Relaxed structures: TiGeSi

Films of TiGeSi with (010) faces were cut to different thicknesses. Each has the bulk's composition, and bare surfaces. Indices refer to the conventional cell of the ordered crystal (Fdd2). The in-plane lattice was held at the bulk's, and all atoms relaxed.

TiGeSi (Fdd2), relaxed in LDA (VASP):
{"group": "Fdd2", "cell": {"a": 4.847, "b": 8.556, "c": 8.294}, "sites": [["Ge", "8a", 0, 0, 0.4162], ["Si", "8a", 0, 0, 0.0826], ["Ti", "8a", 0, 0, 0.7512]]}

The (010) surface of TiGeSi (Fdd2), 4.3 Å film, relaxed in LDA (VASP):
6
Lattice="4.8035 -0.0005 0 -2.3574 4.1853 0 0 0 15.1392" pbc="T T F"
Ge 4.209 0.503 6.252
Si 1.818 1.548 6.609
Ti -0.568 3.179 6.703
Ti 1.834 3.179 8.436
Si -0.584 1.548 8.53
Ge 1.808 0.504 8.887

The (010) surface of TiGeSi (Fdd2), 6.4 Å film, relaxed in LDA (VASP):
9
Lattice="4.8035 -0.0005 0 -2.3574 4.1853 0 0 0 17.2784" pbc="T T F"
Ge 4.177 0.362 6.388
Si 1.848 1.752 6.48
Ti -0.567 3.113 6.512
Ge 1.782 0.362 8.639
Si -0.559 1.731 8.639
Ti 1.833 3.14 8.639
Ti 3.036 1.058 10.767
Si -1.754 3.808 10.798
Ge 0.6 2.46 10.891

The (010) surface of TiGeSi (Fdd2), 8.6 Å film, relaxed in LDA (VASP):
12
Lattice="4.8035 -0.0005 0 -2.3574 4.1853 0 0 0 19.4177" pbc="T T F"
Ge 4.167 0.387 6.382
Si 1.848 1.708 6.51
Ti -0.561 3.127 6.525
Ge 1.795 0.372 8.644
Si -0.582 1.711 8.607
Ti 1.85 3.155 8.609
Ti 3.029 1.063 10.809
Ge 0.617 2.465 10.773
Si -1.761 3.804 10.811
Ti 0.618 1.035 12.893
Si 0.669 3.801 12.908
Ge 2.988 2.48 13.036

The (010) surface of TiGeSi (Fdd2), 10.7 Å film, relaxed in LDA (VASP):
15
Lattice="4.8035 -0.0005 0 -2.3574 4.1853 0 0 0 21.5569" pbc="T T F"
Ge 4.171 0.368 6.386
Si 1.84 1.733 6.496
Ti -0.567 3.115 6.518
Ge 1.799 0.358 8.626
Si -0.585 1.718 8.614
Ti 1.844 3.144 8.63
Ti 3.024 1.04 10.778
Ge 0.607 2.453 10.778
Si -1.752 3.831 10.778
Ti 0.611 1.035 12.926
Ge 3.016 2.441 12.931
Si 0.662 3.851 12.943
Ti -0.546 3.15 15.039
Si 1.839 1.731 15.061
Ge 4.172 0.369 15.171
